Relaxed structures: CoNiCu4

Films of CoNiCu4 with (11-20) faces were cut to different thicknesses. Each has the bulk's composition, and bare surfaces. The in-plane lattice was held at the bulk's, and all atoms relaxed.

The (11-20) surface of CoNiCu4 (P3m1), 3.7 Å film, spin-polarized, relaxed in PBEsol:
18
Lattice="12.2779 0 0 0 4.3119 0 0 0 15.4895" pbc="T T F"
Cu 4.136 0.749 6.538
Cu 10.198 0.681 6.535
Cu 12.269 2.141 6.537
Cu 2.036 3.615 6.535
Ni 8.146 3.558 6.615
Co 6.186 2.193 6.667
Co 6.197 0.021 7.745
Cu 2.052 1.449 7.745
Ni 8.177 1.41 7.745
Cu 10.221 2.832 7.745
Cu 4.071 2.919 7.745
Cu 12.258 4.302 7.745
Co 6.186 2.193 8.822
Ni 8.146 3.558 8.874
Cu 4.136 0.749 8.952
Cu 10.198 0.681 8.955
Cu 12.269 2.141 8.953
Cu 2.036 3.615 8.954

The (11-20) surface of CoNiCu4 (P3m1), 5.0 Å film, spin-polarized, relaxed in PBEsol:
24
Lattice="12.2779 0 0 0 4.3119 0 0 0 16.7342" pbc="T T F"
Cu 12.267 2.148 6.548
Cu 10.194 0.687 6.55
Cu 4.13 0.758 6.561
Cu 2.041 3.616 6.55
Ni 8.143 3.553 6.637
Co 6.198 2.177 6.724
Co 6.188 0.006 7.705
Ni 8.173 1.4 7.713
Cu 2.042 1.458 7.678
Cu 10.218 2.835 7.687
Cu 4.088 2.927 7.685
Cu 12.262 4.306 7.675
Cu 10.218 0.679 9.047
Cu 4.088 0.771 9.05
Co 6.188 2.162 9.029
Ni 8.173 3.555 9.021
Cu 12.262 2.15 9.059
Cu 2.042 3.614 9.057
Co 6.198 0.021 10.01
Ni 8.143 1.397 10.097
Cu 2.041 1.46 10.184
Cu 10.194 2.843 10.184
Cu 4.13 2.914 10.173
Cu 12.267 4.304 10.186

The (11-20) surface of CoNiCu4 (P3m1), 6.2 Å film, spin-polarized, relaxed in PBEsol:
30
Lattice="12.2779 0 0 0 4.3119 0 0 0 17.979" pbc="T T F"
Cu 4.148 0.741 6.542
Cu 10.182 0.693 6.536
Cu 12.266 2.142 6.531
Cu 2.047 3.61 6.533
Co 6.197 2.176 6.707
Ni 8.135 3.573 6.651
Cu 2.052 1.45 7.689
Ni 8.169 1.418 7.727
Cu 10.216 2.839 7.697
Cu 4.093 2.915 7.7
Cu 12.259 4.301 7.687
Co 6.19 0.015 7.76
Cu 10.211 0.677 8.989
Cu 4.103 0.766 8.989
Cu 12.268 2.139 8.989
Co 6.181 2.176 8.989
Cu 2.035 3.612 8.989
Ni 8.157 3.565 8.989
Co 6.19 0.015 10.219
Cu 2.052 1.45 10.29
Ni 8.169 1.418 10.252
Cu 10.216 2.839 10.282
Cu 4.093 2.915 10.279
Cu 12.259 4.301 10.292
Co 6.197 2.176 11.272
Ni 8.135 3.573 11.328
Cu 4.148 0.741 11.437
Cu 10.182 0.693 11.443
Cu 12.266 2.142 11.448
Cu 2.047 3.61 11.446

The (11-20) surface of CoNiCu4 (P3m1), 7.5 Å film, spin-polarized, relaxed in PBEsol:
36
Lattice="12.2779 0 0 0 4.3119 0 0 0 19.2237" pbc="T T F"
Cu 4.144 0.743 6.541
Cu 10.176 0.697 6.539
Cu 12.266 2.146 6.518
Cu 2.046 3.612 6.521
Co 6.196 2.171 6.747
Ni 8.136 3.564 6.651
Co 6.191 0.008 7.742
Cu 2.049 1.452 7.66
Cu 10.217 2.841 7.689
Cu 4.09 2.917 7.693
Cu 12.262 4.306 7.659
Ni 8.17 1.409 7.763
Cu 10.217 0.675 8.999
Cu 4.104 0.768 8.994
Cu 12.272 2.144 8.99
Co 6.184 2.174 9.032
Cu 2.039 3.617 8.994
Ni 8.158 3.564 8.991
Co 6.184 0.018 10.192
Ni 8.158 1.408 10.232
Cu 2.039 1.461 10.23
Cu 10.217 2.831 10.225
Cu 4.104 2.924 10.229
Cu 12.272 4.3 10.234
Cu 10.217 0.685 11.535
Cu 4.09 0.761 11.531
Co 6.191 2.164 11.482
Ni 8.17 3.565 11.461
Cu 12.262 2.15 11.565
Cu 2.049 3.607 11.563
Co 6.196 0.015 12.477
Ni 8.136 1.408 12.573
Cu 2.046 1.456 12.702
Cu 4.144 2.898 12.683
Cu 10.176 2.853 12.685
Cu 12.266 4.302 12.705
